Relaxed structures: Ti3V3MoFe

In Ti3V3MoFe, every Fe atom was replaced by Mn, Co or Ni. Each began in the structure of Ti3V3MoFe, and the atoms and the lattice relaxed within its symmetry.

Ti3V3MoFe (R-3), relaxed in r2SCAN:
{"group": "R-3", "cell": {"a": 7.032, "c": 16.09}, "sites": [["Fe", "6c", 0, 0, 0.251], ["Mo", "3a", 0, 0, 0], ["Mo", "3b", 0, 0, 0.5], ["Ti", "18f", 0.006, 0.2462, 0.1237], ["V", "18f", 0.0182, 0.7693, 0.3701]]}

Ti3V3MoFe (R-3), relaxed in PBEsol:
{"group": "R-3", "cell": {"a": 6.912, "c": 16.253}, "sites": [["Fe", "6c", 0, 0, 0.251], ["Mo", "3a", 0, 0, 0], ["Mo", "3b", 0, 0, 0.5], ["Ti", "18f", 0.004, 0.2483, 0.1232], ["V", "18f", 0.0177, 0.766, 0.3705]]}

Ti3V3MoFe (R-3), relaxed in HSE06:
{"group": "R-3", "cell": {"a": 7.146, "c": 15.499}, "sites": [["Fe", "6c", 0, 0, 0.2493], ["Mo", "3a", 0, 0, 0], ["Mo", "3b", 0, 0, 0.5], ["Ti", "18f", 0.0152, 0.2447, 0.1261], ["V", "18f", 0.0195, 0.7743, 0.3681]]}

Ti3V3MoMn (R-3), relaxed in PBEsol:
{"group": "R-3", "cell": {"a": 6.631, "c": 17.844}, "sites": [["Mn", "6c", 0, 0, 0.2527], ["Mo", "3a", 0, 0, 0], ["Mo", "3b", 0, 0, 0.5], ["Ti", "18f", 0.001, 0.2692, 0.8778], ["V", "18f", 0.0125, 0.2707, 0.3711]]}

Ti3V3MoMn (R-3), relaxed in HSE06:
{"group": "R-3", "cell": {"a": 6.579, "c": 18.486}, "sites": [["Mn", "6c", 0, 0, 0.2535], ["Mo", "3a", 0, 0, 0], ["Mo", "3b", 0, 0, 0.5], ["Ti", "18f", 0.0014, 0.277, 0.8797], ["V", "18f", 0.015, 0.2768, 0.3706]]}

Ti3V3MoCo (R-3), relaxed in PBEsol:
{"group": "R-3", "cell": {"a": 6.772, "c": 16.914}, "sites": [["Co", "6c", 0, 0, 0.2522], ["Mo", "3a", 0, 0, 0], ["Mo", "3b", 0, 0, 0.5], ["Ti", "18f", 0.0008, 0.7445, 0.1235], ["V", "18f", 0.0121, 0.2571, 0.3703]]}

Ti3V3MoCo (R-3), relaxed in HSE06:
{"group": "R-3", "cell": {"a": 6.678, "c": 17.755}, "sites": [["Co", "6c", 0, 0, 0.2515], ["Mo", "3a", 0, 0, 0], ["Mo", "3b", 0, 0, 0.5], ["Ti", "18f", 0.0041, 0.2745, 0.88], ["V", "18f", 0.0097, 0.2603, 0.3684]]}

Ti3V3MoNi (R-3), relaxed in PBEsol:
{"group": "R-3", "cell": {"a": 6.809, "c": 16.846}, "sites": [["Mo", "3a", 0, 0, 0], ["Mo", "3b", 0, 0, 0.5], ["Ni", "6c", 0, 0, 0.2515], ["Ti", "18f", 0.0017, 0.746, 0.1231], ["V", "18f", 0.0106, 0.254, 0.3705]]}

Ti3V3MoNi (R-3), relaxed in HSE06:
{"group": "R-3", "cell": {"a": 6.772, "c": 17.358}, "sites": [["Mo", "3a", 0, 0, 0], ["Mo", "3b", 0, 0, 0.5], ["Ni", "6c", 0, 0, 0.2502], ["Ti", "18f", 0.003, 0.2634, 0.1216], ["V", "18f", 0.01, 0.7536, 0.3683]]}
